Crystal record: TiTaMo4 (F-43m)

TiTaMo4 was built from TiTaCr4 (F-43m) by replacing Cr by Mo.

Method
Structure relaxed by r2SCAN in the program VASP. Also run on that structure: RPA@r2SCAN (VASP). Relaxed separately: PBEsol (GPAW) and the machine-learned potential SevenNet-0.

Computing times, on virtual CPUs of a shared Intel Xeon server
Method | k-points | One run
r2SCAN (VASP) | 9×9×9 | not given
PBEsol (GPAW) | 9×9×9 | 2.1 min on 2 CPUs
LAK (VASP) | 9×9×9 | not given
RPA@r2SCAN (VASP) | n/a | not given
SevenNet-0 | n/a | under 1 s on 1 CPU
One run is the wall time to compute the 6-atom cell from scratch, at fixed geometry with those k-points, plus any analysis of its bands, orbitals and charges, which differs between methods. The RPA's time for a cell covers about twenty starts of its program, on the primitive cell and several k-meshes, which count as one run.

The RPA's numerical error is about 5 meV per atom in a crystal with a clear gap and 15 in one without, or at times three times that, so it doesn't resolve smaller differences. The density of states is a broadened average over interpolated bands, and can be 20% or more from the value at the Fermi level itself.

Structure
The crystal is cubic (F-43m). Its primitive cell in extended XYZ format, in Å:
6
Lattice="0 3.7029 3.7029 3.7029 0 3.7029 3.7029 3.7029 0" pbc="T T T"
Ti 0 0 0
Mo 4.628 2.777 4.628
Mo 4.628 4.628 2.777
Mo 2.777 2.777 2.777
Mo 2.777 4.628 4.628
Ta 5.554 5.554 5.554

Stability
At 0 K, SevenNet-0 finds no imaginary vibration in a supercell of 48 atoms.

Properties
Property | Method and value
Formation energy (eV/atom) | r2SCAN gives 0.004, PBEsol gives 0.011, RPA@r2SCAN gives 0.030, SevenNet-0 gives −0.119
Volume per atom (Å³) | r2SCAN gives 16.92, PBEsol gives 16.53, SevenNet-0 gives 17.23
Bulk modulus (GPa) | SevenNet-0 gives 190
Density of states at E_F (states/eV per atom) | r2SCAN gives 0.62, PBEsol gives 0.74

It has no band gap in r2SCAN, and the states at the Fermi level are mainly Mo d and Ti d.